Relaxed structures: SnSSe

In SnSSe, every Sn atom was replaced by Ge or Zr. Each began in the structure of SnSSe, and the atoms and the lattice relaxed within its symmetry.

ZrSSe (P21/m), relaxed in PBE+D3(BJ) (VASP):
{"group": "P2_1/m", "cell": {"a": 8.666, "b": 3.686, "c": 8.725, "beta": 94.45}, "sites": [["S", "2e", 0.0842, 0.75, 0.6632], ["S", "2e", 0.1647, 0.75, 0.0859], ["Se", "2e", 0.3411, 0.25, 0.4268], ["Se", "2e", 0.4066, 0.25, 0.8224], ["Zr", "2e", 0.1175, 0.75, 0.3715], ["Zr", "2e", 0.3681, 0.25, 0.1222]]}

ZrSSe (P21/m), held on the lattice of SnSSe, relaxed in PBE+D3(BJ) (VASP):
{"group": "P2_1/m", "cell": {"a": 8.806, "b": 3.755, "c": 8.809, "beta": 95.02}, "sites": [["S", "2e", 0.0793, 0.75, 0.6608], ["S", "2e", 0.1696, 0.75, 0.0895], ["Se", "2e", 0.3379, 0.25, 0.4253], ["Se", "2e", 0.4101, 0.25, 0.8251], ["Zr", "2e", 0.1181, 0.75, 0.3722], ["Zr", "2e", 0.3685, 0.25, 0.1229]]}
